Crystal record: PbSnCSe (R3m)

The starting structure is that of InAs (F-43m), with In replaced by equal parts of Pb and Sn and As replaced by equal parts of C and Se in one ordered arrangement.

How was it computed?
The geometry is from rev-vdW-DF2 (VASP, 520 eV cutoff) under symmetry constraints.

Computing times, on virtual CPUs of a shared server
Method | k-points | One run
rev-vdW-DF2 (VASP) | 11×11×11 | 2.6 min on 4 CPUs
One run is the wall time to compute the 4-atom cell from scratch, at fixed geometry with those k-points, plus any analysis of its bands, orbitals and charges, which differs between methods.

A machine-learned potential finds that this structure, once disturbed, distorts and gains at least 43 meV per atom. Spin-orbit coupling is left out of the properties listed below, though the crystal holds Pb. The formation energy's elemental references include diamond-cubic C.

Where are the atoms?
The crystal is trigonal (R3m). Its primitive cell in fractional coordinates:
a, b, c = 3.7, 3.7, 8.992 Å; α, β, γ = 101.87°, 101.87°, 60°
C 0.4806 0.4806 0.4417
Se 0.0171 0.0171 0.0514
Sn 0.136 0.136 0.4081
Pb 0.6163 0.6163 0.8488

Sn has 3 C at 2.16 and 1 Se at 3.12 Å; Pb has 3 Se at 2.77 Å.

What is known of its stability?
In rev-vdW-DF2 it is unstable against its elements.

What does the calculation predict?
Band gap (eV): rev-vdW-DF2 gives 0.16
Formation energy (eV/atom): rev-vdW-DF2 gives 0.551
Volume per atom (Å³): rev-vdW-DF2 gives 25.89